Relaxed structures: LaAlO3

Hydrostatic pressure was applied to LaAlO3. The atoms and the lattice relaxed at each pressure.

LaAlO3 (R-3c), at 3 GPa, relaxed in r2SCAN (VASP):
{"group": "R-3c", "cell": {"a": 5.338, "c": 13.038}, "sites": [["Al", "6b", 0, 0, 0], ["La", "6a", 0, 0, 0.25], ["O", "18e", 0, 0.4725, 0.25]]}

LaAlO3 (R-3c), at 3 GPa, relaxed in SCAN (VASP):
{"group": "R-3c", "cell": {"a": 5.331, "c": 13.024}, "sites": [["Al", "6b", 0, 0, 0], ["La", "6a", 0, 0, 0.25], ["O", "18e", 0, 0.4696, 0.25]]}

LaAlO3 (R-3c), at 6 GPa, relaxed in r2SCAN (VASP):
{"group": "R-3c", "cell": {"a": 5.313, "c": 12.983}, "sites": [["Al", "6b", 0, 0, 0], ["La", "6a", 0, 0, 0.25], ["O", "18e", 0, 0.4751, 0.25]]}

LaAlO3 (R-3c), at 6 GPa, relaxed in SCAN (VASP):
{"group": "R-3c", "cell": {"a": 5.307, "c": 12.967}, "sites": [["Al", "6b", 0, 0, 0], ["La", "6a", 0, 0, 0.25], ["O", "18e", 0, 0.4715, 0.25]]}

LaAlO3 (R-3c), at 9 GPa, relaxed in r2SCAN (VASP):
{"group": "R-3c", "cell": {"a": 5.289, "c": 12.93}, "sites": [["Al", "6b", 0, 0, 0], ["La", "6a", 0, 0, 0.25], ["O", "18e", 0, 0.4782, 0.25]]}

LaAlO3 (R-3c), at 9 GPa, relaxed in PBEsol (VASP):
{"group": "R-3c", "cell": {"a": 5.276, "c": 12.875}, "sites": [["Al", "6b", 0, 0, 0], ["La", "6a", 0, 0, 0.25], ["O", "18e", 0, 0.4705, 0.25]]}

LaAlO3 (R-3c), at 9 GPa, relaxed in SCAN (VASP):
{"group": "R-3c", "cell": {"a": 5.285, "c": 12.915}, "sites": [["Al", "6b", 0, 0, 0], ["La", "6a", 0, 0, 0.25], ["O", "18e", 0, 0.4737, 0.25]]}

LaAlO3 (R-3c), at 12 GPa, relaxed in r2SCAN (VASP):
{"group": "R-3c", "cell": {"a": 5.267, "c": 12.882}, "sites": [["Al", "6b", 0, 0, 0], ["La", "6a", 0, 0, 0.25], ["O", "18e", 0, 0.4809, 0.25]]}

LaAlO3 (R-3c), at 12 GPa, relaxed in SCAN (VASP):
{"group": "R-3c", "cell": {"a": 5.263, "c": 12.865}, "sites": [["Al", "6b", 0, 0, 0], ["La", "6a", 0, 0, 0.25], ["O", "18e", 0, 0.4759, 0.25]]}
